Nb3Co2Rh (Cm)

Nb3Co2Rh was built from NbRh (P2/m) by replacing 66.7% of the Rh by Co in an ordered pattern.

We optimised the atoms and lattice with plane-wave r2SCAN in VASP, keeping the symmetry. We then ran GAM (VASP) on the result. For comparison we relaxed it with PBEsol (VASP) and the machine-learned potential MACE-MPA-0.

Computing times, on virtual CPUs of a shared AMD EPYC server
Method | k-points | One run
r2SCAN (VASP) | 7×7×5 | not given
r2SCAN (GPAW) | 7×7×5 | 21 min on 8 CPUs
PBEsol (VASP) | 7×7×5 | not given
GAM (VASP) | 7×7×5 | not given
MACE-MPA-0 | n/a | under 1 s on 1 CPU
One run is the wall time to compute the 12-atom cell from scratch, at fixed geometry with those k-points, plus any analysis of its bands, orbitals and charges, which differs between methods.

The properties listed below are for a state with no moment on Co. GAM is a nonseparable gradient functional of the Minnesota family, made for molecules, including those with transition metals. The density of states is a broadened average over interpolated bands, and can be 20% or more from the value at the Fermi level itself.

data_Nb3Co2Rh
_symmetry_space_group_name_H-M 'Cm'
_symmetry_Int_Tables_number 8
_cell_length_a 9.462
_cell_length_b 5.549
_cell_length_c 7.246
_cell_angle_alpha 90
_cell_angle_beta 113.53
_cell_angle_gamma 90
loop_
_atom_site_label
_atom_site_fract_x
_atom_site_fract_y
_atom_site_fract_z
Nb1 0.2495 0.2466 0.9896
Nb2 0.0573 0.2516 0.3494
Nb3 0.4432 0.2443 0.6612
Rh1 0.0024 0 0.0064
Co1 0.4969 0 0.0019
Co2 0.7121 0 0.6716
Co3 0.2131 0 0.6706
Rh2 0.7882 0 0.3203
Co4 0.2872 0 0.3286

Property | r2SCAN | PBEsol | MACE-MPA-0 | GAM
Formation energy (eV/atom) | −0.098 | −0.182 | −0.171 | n/a
Volume per atom (Å³) | 14.53 | 14.23 | 14.90 | n/a
Density of states within 0.4 eV of E_F (states/eV per atom) | 1.01 | 1.07 | n/a | 1.13

It has no band gap in r2SCAN, and the states at the Fermi level are mainly Nb d and Co d.

At 0 K, MACE-MPA-0 finds it unstable against strain. Its r2SCAN energy of mixing from NbRh and NbCo in the P2/m structure is +20 meV/atom.